Relaxed structures: CaScTiPt2

In CaScTiPt2, one Sc atom in 5 was replaced by Nb or Ta. All runs used one cell of 25 atoms, in which the atoms and the lattice relaxed.

CaScTiPt2 (I-4m2), relaxed in HSE06:
{"group": "I-4m2", "cell": {"a": 4.407, "c": 10.922}, "sites": [["Ca", "2a", 0, 0, 0], ["Pt", "4e", 0, 0, 0.3799], ["Sc", "2c", 0, 0.5, 0.25], ["Ti", "2d", 0, 0.5, 0.75]]}

CaScTiPt2 (I-4m2), relaxed in HISS:
{"group": "I-4m2", "cell": {"a": 4.405, "c": 10.897}, "sites": [["Ca", "2a", 0, 0, 0], ["Pt", "4e", 0, 0, 0.3801], ["Sc", "2c", 0, 0.5, 0.25], ["Ti", "2d", 0, 0.5, 0.75]]}

Nb substituting for Sc in CaScTiPt2 (I-4m2), 1 in 5, relaxed in r2SCAN:
{"group": "I-4", "cell": {"a": 9.906, "c": 10.756}, "sites": [["Ca", "2c", 0, 0.5, 0.25], ["Ca", "8g", 0.0993, 0.2, 0.7516], ["Nb", "2a", 0, 0, 0], ["Pt", "4f", 0, 0.5, 0.6287], ["Pt", "8g", 0.0966, 0.1929, 0.1267], ["Pt", "8g", 0.1003, 0.2001, 0.37], ["Sc", "8g", 0.101, 0.7001, 0.4984], ["Ti", "2b", 0, 0, 0.5], ["Ti", "8g", 0.1005, 0.6985, 0.0003]]}

Nb substituting for Sc in CaScTiPt2 (I-4m2), 1 in 5, relaxed in PBEsol:
{"group": "I-4", "cell": {"a": 9.837, "c": 10.679}, "sites": [["Ca", "2c", 0, 0.5, 0.25], ["Ca", "8g", 0.0993, 0.1998, 0.7515], ["Nb", "2a", 0, 0, 0], ["Pt", "4f", 0, 0.5, 0.6284], ["Pt", "8g", 0.0967, 0.1933, 0.1267], ["Pt", "8g", 0.1003, 0.2001, 0.3704], ["Sc", "8g", 0.1011, 0.7, 0.4985], ["Ti", "2b", 0, 0, 0.5], ["Ti", "8g", 0.1005, 0.6986, 0.0004]]}

Nb substituting for Sc in CaScTiPt2 (I-4m2), 1 in 5, relaxed in HSE06:
{"group": "I-4", "cell": {"a": 9.9, "c": 10.757}, "sites": [["Ca", "2c", 0, 0.5, 0.25], ["Ca", "8g", 0.0993, 0.2003, 0.752], ["Nb", "2a", 0, 0, 0], ["Pt", "4f", 0, 0.5, 0.6286], ["Pt", "8g", 0.0962, 0.1926, 0.1265], ["Pt", "8g", 0.1002, 0.1997, 0.3698], ["Sc", "8g", 0.1012, 0.6998, 0.4982], ["Ti", "2b", 0, 0, 0.5], ["Ti", "8g", 0.1003, 0.6991, 0.0003]]}

Nb substituting for Sc in CaScTiPt2 (I-4m2), 1 in 5, relaxed in HISS:
{"group": "I-4", "cell": {"a": 9.893, "c": 10.732}, "sites": [["Ca", "2c", 0, 0.5, 0.25], ["Ca", "8g", 0.0993, 0.2006, 0.7522], ["Nb", "2a", 0, 0, 0], ["Pt", "4f", 0, 0.5, 0.6286], ["Pt", "8g", 0.0961, 0.1923, 0.1266], ["Pt", "8g", 0.1001, 0.1994, 0.3693], ["Sc", "8g", 0.1013, 0.6998, 0.4979], ["Ti", "2b", 0, 0, 0.5], ["Ti", "8g", 0.1002, 0.6993, 0.0003]]}

Ta substituting for Sc in CaScTiPt2 (I-4m2), 1 in 5, relaxed in r2SCAN:
{"group": "I-4", "cell": {"a": 9.898, "c": 10.773}, "sites": [["Ca", "2c", 0, 0.5, 0.25], ["Ca", "8g", 0.0991, 0.2002, 0.7513], ["Pt", "4f", 0, 0.5, 0.6287], ["Pt", "8g", 0.096, 0.1922, 0.1271], ["Pt", "8g", 0.1004, 0.1999, 0.3702], ["Sc", "8g", 0.1009, 0.6999, 0.4983], ["Ta", "2a", 0, 0, 0], ["Ti", "2b", 0, 0, 0.5], ["Ti", "8g", 0.1004, 0.6992, 0.0003]]}

Ta substituting for Sc in CaScTiPt2 (I-4m2), 1 in 5, relaxed in PBEsol:
{"group": "I-4", "cell": {"a": 9.827, "c": 10.703}, "sites": [["Ca", "2c", 0, 0.5, 0.25], ["Ca", "8g", 0.0992, 0.2, 0.7511], ["Pt", "4f", 0, 0.5, 0.6285], ["Pt", "8g", 0.0964, 0.1928, 0.1272], ["Pt", "8g", 0.1003, 0.2001, 0.3705], ["Sc", "8g", 0.1009, 0.6999, 0.4985], ["Ta", "2a", 0, 0, 0], ["Ti", "2b", 0, 0, 0.5], ["Ti", "8g", 0.1004, 0.6991, 0.0003]]}

Ta substituting for Sc in CaScTiPt2 (I-4m2), 1 in 5, relaxed in HSE06:
{"group": "I-4", "cell": {"a": 9.894, "c": 10.775}, "sites": [["Ca", "2c", 0, 0.5, 0.25], ["Ca", "8g", 0.0992, 0.2005, 0.7516], ["Pt", "4f", 0, 0.5, 0.6286], ["Pt", "8g", 0.0958, 0.1922, 0.127], ["Pt", "8g", 0.1004, 0.1996, 0.3701], ["Sc", "8g", 0.101, 0.6996, 0.4981], ["Ta", "2a", 0, 0, 0], ["Ti", "2b", 0, 0, 0.5], ["Ti", "8g", 0.1002, 0.6997, 0.0002]]}

Ta substituting for Sc in CaScTiPt2 (I-4m2), 1 in 5, relaxed in HISS:
{"group": "I-4", "cell": {"a": 9.888, "c": 10.748}, "sites": [["Ca", "2c", 0, 0.5, 0.25], ["Ca", "8g", 0.0992, 0.2008, 0.7518], ["Pt", "4f", 0, 0.5, 0.6287], ["Pt", "8g", 0.0956, 0.1918, 0.1271], ["Pt", "8g", 0.1004, 0.1993, 0.3696], ["Sc", "8g", 0.101, 0.6996, 0.4978], ["Ta", "2a", 0, 0, 0], ["Ti", "2b", 0, 0, 0.5], ["Ti", "8g", 0.1001, 0.6999, 0.0001]]}
